Relaxed structures: GeIn2Te4

In GeIn2Te4, a fraction x of the Ge atoms was replaced by Sn. Every composition used one cell of 14 atoms with 2 of these sites, and the atoms and the lattice relaxed.

GeIn2Te4 (C2/m), relaxed in r2SCAN+rVV10 (VASP):
{"group": "C2/m", "cell": {"a": 7.352, "b": 4.251, "c": 13.73, "beta": 100.4}, "sites": [["Ge", "2a", 0, 0, 0], ["In", "4i", 0.0768, 0.5, 0.7288], ["Te", "4i", 0.1267, 0, 0.3812], ["Te", "4i", 0.2073, 0.5, 0.1226]]}

GeIn2Te4 (C2/m), relaxed in rev-vdW-DF2 (VASP):
{"group": "C2/m", "cell": {"a": 7.408, "b": 4.293, "c": 13.482, "beta": 100.73}, "sites": [["Ge", "2a", 0, 0, 0], ["In", "4i", 0.0768, 0.5, 0.7235], ["Te", "4i", 0.1278, 0, 0.3906], ["Te", "4i", 0.2078, 0.5, 0.1251]]}

SnGeIn4Te8 (P2/m), relaxed in rev-vdW-DF2 (VASP):
{"group": "P2/m", "cell": {"a": 7.448, "b": 4.328, "c": 13.661, "beta": 100.94}, "sites": [["Ge", "1e", 0.5, 0.5, 0], ["In", "2m", 0.4293, 0, 0.2853], ["In", "2n", 0.0785, 0.5, 0.7246], ["Sn", "1a", 0, 0, 0], ["Te", "2m", 0.1245, 0, 0.3888], ["Te", "2m", 0.2999, 0, 0.871], ["Te", "2n", 0.2213, 0.5, 0.1324], ["Te", "2n", 0.3642, 0.5, 0.6054]]}

SnIn2Te4 (C2/m), relaxed in r2SCAN+rVV10 (VASP):
{"group": "C2/m", "cell": {"a": 7.443, "b": 4.321, "c": 14.012, "beta": 100.18}, "sites": [["In", "4i", 0.0746, 0.5, 0.721], ["Sn", "2a", 0, 0, 0], ["Te", "4i", 0.1266, 0, 0.3844], ["Te", "4i", 0.2106, 0.5, 0.1348]]}

SnIn2Te4 (C2/m), relaxed in rev-vdW-DF2 (VASP):
{"group": "C2/m", "cell": {"a": 7.512, "b": 4.361, "c": 13.736, "beta": 100.7}, "sites": [["In", "4i", 0.0732, 0.5, 0.7151], ["Sn", "2a", 0, 0, 0], ["Te", "4i", 0.1299, 0, 0.3946], ["Te", "4i", 0.2122, 0.5, 0.1376]]}
